Relaxed structures: Sc3Te2S2

In Sc3Te2S2, a fraction x of the Sc atoms was replaced by In. Every composition used one cell of 7 atoms with 3 of these sites, and the atoms and the lattice relaxed.

Sc3Te2S2 (C2/m), relaxed in PBEsol (our DFT code):
{"group": "C2/m", "cell": {"a": 12.477, "b": 3.745, "c": 6.868, "beta": 98.39}, "sites": [["S", "4i", 0.1272, 0.5, 0.896], ["Sc", "2a", 0, 0, 0], ["Sc", "4i", 0.2433, 0, 0.7713], ["Te", "4i", 0.1173, 0, 0.3834]]}

Sc3Te2S2 (C2/m), relaxed in HSE06 (our DFT code):
{"group": "C2/m", "cell": {"a": 12.618, "b": 3.796, "c": 6.967, "beta": 98.35}, "sites": [["S", "4i", 0.1286, 0.5, 0.9013], ["Sc", "2a", 0, 0, 0], ["Sc", "4i", 0.2412, 0, 0.7693], ["Te", "4i", 0.1198, 0, 0.379]]}

Sc3Te2S2 (C2/m), relaxed in HISS (our DFT code):
{"group": "C2/m", "cell": {"a": 12.615, "b": 3.797, "c": 6.973, "beta": 98.23}, "sites": [["S", "4i", 0.1293, 0.5, 0.9035], ["Sc", "2a", 0, 0, 0], ["Sc", "4i", 0.2402, 0, 0.7683], ["Te", "4i", 0.1206, 0, 0.3777]]}

Sc3Te2S2 (C2/m), relaxed in LDA (CP2K):
{"group": "C2/m", "cell": {"a": 12.364, "b": 3.712, "c": 6.8, "beta": 98.35}, "sites": [["S", "4i", 0.1271, 0.5, 0.8954], ["Sc", "2a", 0, 0, 0], ["Sc", "4i", 0.2434, 0, 0.772], ["Te", "4i", 0.1172, 0, 0.3835]]}

Sc2InTe2S2 (C2/m), relaxed in HSE06 (our DFT code) (doubtful: it relaxed to a cell whose proportions differ from the given one's by over 8%):
{"group": "C2/m", "cell": {"a": 15.768, "b": 3.59, "c": 7.012, "beta": 94.82}, "sites": [["In", "2a", 0, 0, 0], ["S", "4i", 0.1589, 0.5, 0.9093], ["Sc", "4i", 0.2463, 0, 0.777], ["Te", "4i", 0.1332, 0, 0.4088]]}

Sc2InTe2S2 (C2/m), relaxed in LDA (CP2K):
{"group": "C2/m", "cell": {"a": 14.465, "b": 3.612, "c": 6.731, "beta": 94.76}, "sites": [["In", "2a", 0, 0, 0], ["S", "4i", 0.1516, 0.5, 0.9074], ["Sc", "4i", 0.2466, 0, 0.7725], ["Te", "4i", 0.125, 0, 0.4019]]}

ScIn2Te2S2 (Cm), relaxed in HSE06 (our DFT code):
{"group": "Cm", "cell": {"a": 13.761, "b": 3.974, "c": 7.12, "beta": 99.36}, "sites": [["In", "2a", 0.2514, 0.5, 0.2291], ["In", "2a", 0.4918, 0.5, 0.0036], ["S", "2a", 0.1454, 0.5, 0.8833], ["S", "2a", 0.363, 0, 0.1019], ["Sc", "2a", 0.2464, 0, 0.7832], ["Te", "2a", 0.1315, 0, 0.3709], ["Te", "2a", 0.3706, 0.5, 0.6279]]}

In3Te2S2 (C2/m), relaxed in PBEsol (our DFT code):
{"group": "C2/m", "cell": {"a": 13.062, "b": 3.978, "c": 7.017, "beta": 97.05}, "sites": [["In", "2a", 0, 0, 0], ["In", "4i", 0.2435, 0.5, 0.2354], ["S", "4i", 0.1334, 0.5, 0.8956], ["Te", "4i", 0.1153, 0, 0.3876]]}

In3Te2S2 (C2/m), relaxed in HSE06 (our DFT code):
{"group": "C2/m", "cell": {"a": 13.24, "b": 4.012, "c": 7.078, "beta": 97.3}, "sites": [["In", "2a", 0, 0, 0], ["In", "4i", 0.2442, 0.5, 0.2338], ["S", "4i", 0.1353, 0.5, 0.8972], ["Te", "4i", 0.1191, 0, 0.383]]}

In3Te2S2 (C2/m), relaxed in HISS (our DFT code):
{"group": "C2/m", "cell": {"a": 13.176, "b": 3.992, "c": 7.045, "beta": 97.36}, "sites": [["In", "2a", 0, 0, 0], ["In", "4i", 0.2445, 0.5, 0.2342], ["S", "4i", 0.1355, 0.5, 0.898], ["Te", "4i", 0.1194, 0, 0.3822]]}
